Relaxed structures: V3Si

A uniaxial stress strained V3Si along [110]. Positive strain is tensile. The atoms and the rest of the lattice relaxed, so that the only stress is the imposed one.

V3Si (Pm-3n), relaxed in r2SCAN+D3(BJ)-ATM (our DFT code) (doubtful: the cell's symmetry or starting geometry may have kept it from a lower structure):
{"group": "Pm-3n", "cell": {"a": 4.662}, "sites": [["Si", "2a", 0, 0, 0], ["V", "6c", 0, 0.5, 0.25]]}

V3Si (Pm-3n), -1% uniaxial strain along [110], relaxed in r2SCAN+D3(BJ)-ATM (our DFT code):
{"group": "Cccm", "cell": {"a": 6.527, "b": 6.577, "c": 4.713}, "sites": [["Si", "4e", 0.25, 0.25, 0], ["V", "4b", 0, 0.5, 0.25], ["V", "8l", 0.1288, 0.1271, 0.5]]}

V3Si (Pm-3n), -1% uniaxial strain along [110], relaxed in MS-PBEl (VASP):
{"group": "Cccm", "cell": {"a": 6.566, "b": 6.669, "c": 4.706}, "sites": [["Si", "4e", 0.25, 0.25, 0], ["V", "4b", 0, 0.5, 0.25], ["V", "8l", 0.1286, 0.1231, 0.5]]}

V3Si (Pm-3n), -1% uniaxial strain along [110], relaxed in HSE06 (our DFT code):
{"group": "Cccm", "cell": {"a": 6.531, "b": 6.566, "c": 4.721}, "sites": [["Si", "4e", 0.25, 0.25, 0], ["V", "4b", 0, 0.5, 0.25], ["V", "8l", 0.1289, 0.1273, 0.5]]}

V3Si (Pm-3n), -1% uniaxial strain along [110], relaxed in LDA (CP2K):
{"group": "Cccm", "cell": {"a": 6.452, "b": 6.499, "c": 4.666}, "sites": [["Si", "4e", 0.25, 0.25, 0], ["V", "4b", 0, 0.5, 0.25], ["V", "8l", 0.1296, 0.1281, 0.5]]}

V3Si (Pm-3n), -2% uniaxial strain along [110], relaxed in r2SCAN (our DFT code):
{"group": "Cccm", "cell": {"a": 6.483, "b": 6.641, "c": 4.734}, "sites": [["Si", "4e", 0.25, 0.25, 0], ["V", "4b", 0, 0.5, 0.25], ["V", "8l", 0.1303, 0.1256, 0.5]]}

V3Si (Pm-3n), -2% uniaxial strain along [110], relaxed in PBEsol (our DFT code):
{"group": "Cccm", "cell": {"a": 6.444, "b": 6.606, "c": 4.704}, "sites": [["Si", "4e", 0.25, 0.25, 0], ["V", "4b", 0, 0.5, 0.25], ["V", "8l", 0.1306, 0.1254, 0.5]]}

V3Si (Pm-3n), -2% uniaxial strain along [110], relaxed in r2SCAN+D3(BJ)-ATM (our DFT code):
{"group": "Cccm", "cell": {"a": 6.461, "b": 6.612, "c": 4.724}, "sites": [["Si", "4e", 0.25, 0.25, 0], ["V", "4b", 0, 0.5, 0.25], ["V", "8l", 0.1306, 0.1261, 0.5]]}

V3Si (Pm-3n), -2% uniaxial strain along [110], relaxed in MS-PBEl (VASP):
{"group": "Cccm", "cell": {"a": 6.499, "b": 6.695, "c": 4.724}, "sites": [["Si", "4e", 0.25, 0.25, 0], ["V", "4b", 0, 0.5, 0.25], ["V", "8l", 0.1304, 0.1229, 0.5]]}

V3Si (Pm-3n), -2% uniaxial strain along [110], relaxed in HSE06 (our DFT code):
{"group": "Cccm", "cell": {"a": 6.465, "b": 6.637, "c": 4.715}, "sites": [["Si", "4e", 0.25, 0.25, 0], ["V", "4b", 0, 0.5, 0.25], ["V", "8l", 0.1318, 0.1241, 0.5]]}

V3Si (Pm-3n), -2% uniaxial strain along [110], relaxed in LDA (CP2K):
{"group": "Cccm", "cell": {"a": 6.387, "b": 6.534, "c": 4.676}, "sites": [["Si", "4e", 0.25, 0.25, 0], ["V", "4b", 0, 0.5, 0.25], ["V", "8l", 0.1313, 0.1271, 0.5]]}

V3Si (Pm-3n), -3% uniaxial strain along [110], relaxed in r2SCAN (our DFT code):
{"group": "Cccm", "cell": {"a": 6.417, "b": 6.671, "c": 4.746}, "sites": [["Si", "4e", 0.25, 0.25, 0], ["V", "4b", 0, 0.5, 0.25], ["V", "8l", 0.1315, 0.1251, 0.5]]}

V3Si (Pm-3n), -3% uniaxial strain along [110], relaxed in PBEsol (our DFT code):
{"group": "Cccm", "cell": {"a": 6.378, "b": 6.632, "c": 4.719}, "sites": [["Si", "4e", 0.25, 0.25, 0], ["V", "4b", 0, 0.5, 0.25], ["V", "8l", 0.1318, 0.1252, 0.5]]}

V3Si (Pm-3n), -3% uniaxial strain along [110], relaxed in AM05 (ABINIT):
{"group": "Cccm", "cell": {"a": 6.381, "b": 6.641, "c": 4.715}, "sites": [["Si", "4e", 0.25, 0.25, 0], ["V", "4b", 0, 0.5, 0.25], ["V", "8l", 0.1314, 0.1245, 0.5]]}

V3Si (Pm-3n), -3% uniaxial strain along [110], relaxed in r2SCAN+D3(BJ)-ATM (our DFT code):
{"group": "Cccm", "cell": {"a": 6.395, "b": 6.644, "c": 4.734}, "sites": [["Si", "4e", 0.25, 0.25, 0], ["V", "4b", 0, 0.5, 0.25], ["V", "8l", 0.1318, 0.1254, 0.5]]}

V3Si (Pm-3n), -3% uniaxial strain along [110], relaxed in MS-PBEl (VASP):
{"group": "Cccm", "cell": {"a": 6.433, "b": 6.721, "c": 4.741}, "sites": [["Si", "4e", 0.25, 0.25, 0], ["V", "4b", 0, 0.5, 0.25], ["V", "8l", 0.1312, 0.123, 0.5]]}

V3Si (Pm-3n), -3% uniaxial strain along [110], relaxed in HSE06 (our DFT code):
{"group": "Cccm", "cell": {"a": 6.399, "b": 6.671, "c": 4.725}, "sites": [["Si", "4e", 0.25, 0.25, 0], ["V", "4b", 0, 0.5, 0.25], ["V", "8l", 0.1329, 0.1238, 0.5]]}

V3Si (Pm-3n), -3% uniaxial strain along [110], relaxed in LDA (CP2K):
{"group": "Cccm", "cell": {"a": 6.322, "b": 6.564, "c": 4.688}, "sites": [["Si", "4e", 0.25, 0.25, 0], ["V", "4b", 0, 0.5, 0.25], ["V", "8l", 0.1324, 0.1265, 0.5]]}

V3Si (Pm-3n), -3% uniaxial strain along [110], other dimensions held, relaxed in r2SCAN (our DFT code):
{"group": "Cccm", "cell": {"a": 6.417, "b": 6.616, "c": 4.678}, "sites": [["Si", "4e", 0.25, 0.25, 0], ["V", "4b", 0, 0.5, 0.25], ["V", "8l", 0.1305, 0.1246, 0.5]]}

V3Si (Pm-3n), -3% uniaxial strain along [110], other dimensions held, relaxed in PBEsol (our DFT code):
{"group": "Cccm", "cell": {"a": 6.378, "b": 6.575, "c": 4.649}, "sites": [["Si", "4e", 0.25, 0.25, 0], ["V", "4b", 0, 0.5, 0.25], ["V", "8l", 0.1306, 0.1245, 0.5]]}

V3Si (Pm-3n), -3% uniaxial strain along [110], other dimensions held, relaxed in r2SCAN+D3(BJ)-ATM (our DFT code):
{"group": "Cccm", "cell": {"a": 6.395, "b": 6.593, "c": 4.662}, "sites": [["Si", "4e", 0.25, 0.25, 0], ["V", "4b", 0, 0.5, 0.25], ["V", "8l", 0.1308, 0.1247, 0.5]]}

V3Si (Pm-3n), -3% uniaxial strain along [110], other dimensions held, relaxed in MS-PBEl (VASP):
{"group": "Cccm", "cell": {"a": 6.433, "b": 6.632, "c": 4.69}, "sites": [["Si", "4e", 0.25, 0.25, 0], ["V", "4b", 0, 0.5, 0.25], ["V", "8l", 0.1298, 0.1234, 0.5]]}

V3Si (Pm-3n), -3% uniaxial strain along [110], other dimensions held, relaxed in HSE06 (our DFT code):
{"group": "Cccm", "cell": {"a": 6.399, "b": 6.597, "c": 4.665}, "sites": [["Si", "4e", 0.25, 0.25, 0], ["V", "4b", 0, 0.5, 0.25], ["V", "8l", 0.1322, 0.1238, 0.5]]}

V3Si (Pm-3n), -3% uniaxial strain along [110], other dimensions held, relaxed in LDA (CP2K):
{"group": "Cccm", "cell": {"a": 6.322, "b": 6.517, "c": 4.608}, "sites": [["Si", "4e", 0.25, 0.25, 0], ["V", "4b", 0, 0.5, 0.25], ["V", "8l", 0.131, 0.1252, 0.5]]}
